Computed properties of GdYBr6 (C2)

The starting structure is that of GdBr3 (C2/m), with half of the Gd replaced by Y in one ordered arrangement.

We optimised the atoms and lattice with plane-wave PBE+D3(BJ) in VASP, keeping the symmetry.

Computing times, on virtual CPUs of a shared server
Method | k-points | One run
PBE+D3(BJ) (VASP) | 5×5×4 | 5.7 min on 8 CPUs
One run is the wall time to compute the 8-atom cell from scratch, at fixed geometry with those k-points, plus any analysis of its bands, orbitals and charges, which differs between methods.

The formation energy's elemental references include the Br2 molecule. PBE+D3(BJ): Without U the 4f levels lie too near the Fermi level. The spins were started parallel, and another order may lie lower.

The crystal is monoclinic (C2). Its primitive cell in fractional coordinates:
a, b, c = 7.1, 7.1, 6.789 Å; α, β, γ = 100.06°, 100.06°, 119.88°
Br 0.7695 0.7659 0.7451
Br 0.2341 0.2305 0.2549
Br 0.5793 0.9277 0.2487
Br 0.0723 0.4207 0.7513
Br 0.4141 0.0694 0.7522
Br 0.9306 0.5859 0.2478
Y 0.1665 0.8335 0
Gd 0.8337 0.1663 0

Gd has 6 Br at 2.83 Å; Y has 6 Br at 2.79 to 2.80 Å.

Property | PBE+D3(BJ)
Band gap (eV) | 2.11
Formation energy (eV/atom) | −2.130
Spin moment per atom (μB) | 0.88
Volume per atom (Å³) | 34.77
Harmonic-mean hole mass (m_e) | 1.01

In PBE+D3(BJ) the valence edge is mainly Br p; the conduction edge is mainly Gd f.